Monoclinic Y2H2Te3Se from first principles

This crystal was derived from YHSe2 (P21/m) by replacing 75% of the Se by Te in an ordered pattern.

Method
HSE06+D3: hybrid DFT (VASP), gave the structure
r2SCAN+D3(BJ): meta-GGA DFT (our DFT code), relaxed for itself

Computing times, on virtual CPUs of a shared AMD EPYC server
Method | k-points | One run
HSE06+D3 (VASP) | 3×3×2 | not given
r2SCAN+D3(BJ) (our DFT code) | 5×6×3 | 82 s on 1 CPU
GLLB-SC (GPAW) | 5×6×3 | not given
DD-PBE0 (VASP) | 3×4×2 | not given
One run is the wall time to compute the 8-atom cell from scratch, at fixed geometry with those k-points, plus any analysis of its bands, orbitals and charges, which differs between methods. One run of DD-PBE0 (VASP) leaves out the run for its permittivity. Semilocal runs correct the energies, forces and stresses of HSE06+D3 (VASP) for a coarse k-mesh, and a single run's time leaves them out.

Spin-orbit coupling is left out of the properties listed below, though the crystal holds Te. HSE06+D3 (VASP): In tests on layered crystals, this functional mostly had a layer's own lattice within 1%, but put the layers 2 to 3% too far apart. The HSE06+D3 k-mesh is coarse, which can put its gap about 0.1 eV off.

Structure
data_Y2H2Te3Se
_symmetry_space_group_name_H-M 'Pm'
_symmetry_Int_Tables_number 6
_cell_length_a 5.875
_cell_length_b 4.325
_cell_length_c 9.12
_cell_angle_alpha 90
_cell_angle_beta 91.17
_cell_angle_gamma 90
loop_
_atom_site_label
_atom_site_fract_x
_atom_site_fract_y
_atom_site_fract_z
H1 0.0146 0.5 0.8867
H2 0.9789 0 0.1262
Se1 0.7492 0.5 0.3982
Te1 0.2556 0 0.6169
Te2 0.7348 0.5 0.8557
Te3 0.2623 0 0.1328
Y1 0.2495 0.5 0.3735
Y2 0.7551 0 0.61

Properties
Property | Method and value
Band gap (eV) | HSE06+D3 gives 1.39, r2SCAN+D3(BJ) gives 0.94
Formation energy (eV/atom) | r2SCAN+D3(BJ) gives −1.056
Volume per atom (Å³) | HSE06+D3 gives 28.96, r2SCAN+D3(BJ) gives 28.17

In HSE06+D3 the gap is indirect; the valence edge is mainly Te p. The machine-learned potential PET-OMAD-S+D3(BJ) disagrees on the volume per atom, giving 24.92 Å³. rVV10 in our DFT code disagrees on the band gap, giving 0.53 eV.

Stability
At 0 K, HSE06+D3 finds no imaginary vibration at the zone centre. Its HSE06+D3 energy of mixing from YHSe2 and YHTe2 in the P21/m structure is +14 meV/atom.